Computed properties of MgCuPBr (R3m)

This crystal was built from MgMnPCl (R3m; itself made from MnO by substitution) by replacing Mn by Cu, then replacing Cl by Br.

How was it computed?
PBE+D3(BJ): plane-wave DFT (GPAW), gave the structure

Computing times, on virtual CPUs of a shared server
Method | k-points | One run
PBE+D3(BJ) (GPAW) | 12×12×12 | 1.8 min on 8 CPUs
One run is the wall time to compute the 4-atom cell from scratch, at fixed geometry with those k-points, plus any analysis of its bands, orbitals and charges, which differs between methods.

The density of states is a broadened average over interpolated bands, and can be 20% or more from the value at the Fermi level itself. The formation energy's elemental references include the Br2 molecule and orthorhombic P. The Fermi velocity is from interpolated bands, which at times puts it 10 to 20% too low.

Where are the atoms?
The crystal is trigonal (R3m). Its primitive cell in JSON:
{"lattice_angstrom": [[1.8509, 3.2058, 0.0], [-1.8509, 3.2058, 0.0], [0.0, -2.1372, 6.732]], "species": ["Mg", "P", "Br", "Cu"], "fractional": [[0.9887, 0.9887, 0.966], [0.2374, 0.2374, 0.7122], [0.7341, 0.7341, 0.2022], [0.5399, 0.5399, 0.6196]]}

What does the calculation predict?
Method | Formation energy (eV/atom) | Volume per atom (Å³) | Density of states at E_F (states/eV per atom) | Mean Fermi velocity (10⁵ m/s)
PBE+D3(BJ) | −0.588 | 19.97 | 0.29 | 5.7

It has no band gap in PBE+D3(BJ), and the states at the Fermi level are mainly Cu d and P p.